Crystal record: AlPSe3 (R3)

The starting structure is a calculated one from the Open Quantum Materials Database.

Method
The geometry is from r2SCAN+D3(BJ) (our DFT code, 500 eV cutoff) under symmetry constraints. Single-point runs followed with the hybrid HSE06+D3(BJ) (our DFT code). Values from rVV10 (our DFT code) and the machine-learned potential PET-OMAD-S+D3(BJ) follow a separate relaxation.

Computing times, on virtual CPUs of a shared AMD EPYC server
Method | k-points | One run
r2SCAN+D3(BJ) (our DFT code) | 5×5×5 | 86 s on 1 CPU
r2SCAN+D3(BJ) (VASP) | 5×5×5 | not given
rVV10 (our DFT code) | 5×5×5 | 83 s on 1 CPU
r2SCAN+D3(BJ) (GPAW) | 5×5×5 | not given
HSE06+D3(BJ) (our DFT code) | 3×3×3 | 80 s on 1 CPU
PET-OMAD-S+D3(BJ) | n/a | under 1 s on 1 CPU
One run is the wall time to compute the 10-atom cell from scratch, at fixed geometry with those k-points, plus any analysis of its bands, orbitals and charges, which differs between methods. Semilocal runs correct the energies, forces and stresses of HSE06+D3(BJ) (our DFT code) for a coarse k-mesh, and a single run's time leaves them out.

The formation energy's elemental references include orthorhombic P. The HSE06+D3(BJ) k-mesh is coarse, which can put its gap about 0.1 eV off.

Structure
data_AlPSe3
_symmetry_space_group_name_H-M 'R3'
_symmetry_Int_Tables_number 146
_cell_length_a 6.412
_cell_length_b 6.412
_cell_length_c 19.068
_cell_angle_alpha 90
_cell_angle_beta 90
_cell_angle_gamma 120
loop_
_atom_site_label
_atom_site_fract_x
_atom_site_fract_y
_atom_site_fract_z
Al1 0 0 0.0003
Al2 0 0 0.3338
P1 0 0 0.5828
P2 0 0 0.7033
Se1 0.6646 0.008 0.0825
Se2 0.3331 0.049 0.2573

Al has 6 Se at 2.47 to 2.68 Å.

Stability
At 0 K, rVV10 finds no imaginary vibration at the zone centre.

Properties
Property | r2SCAN+D3(BJ) | HSE06+D3(BJ) | rVV10 | PET-OMAD-S+D3(BJ)
Band gap (eV) | 0.78 | 1.11 | 0.40 | n/a
Formation energy (eV/atom) | −0.456 | n/a | −0.352 | −0.368
Volume per atom (Å³) | 22.63 | n/a | 23.57 | 20.58
Bulk modulus (GPa) | n/a | n/a | 31 | 42
Harmonic-mean electron mass (m_e) | 0.322 | 0.299 | 0.320 | n/a
Harmonic-mean hole mass (m_e) | 0.57 | 0.53 | 0.57 | n/a

In r2SCAN+D3(BJ) the gap is indirect; the valence edge is mainly Se p; the conduction edge is mainly Se p and P s.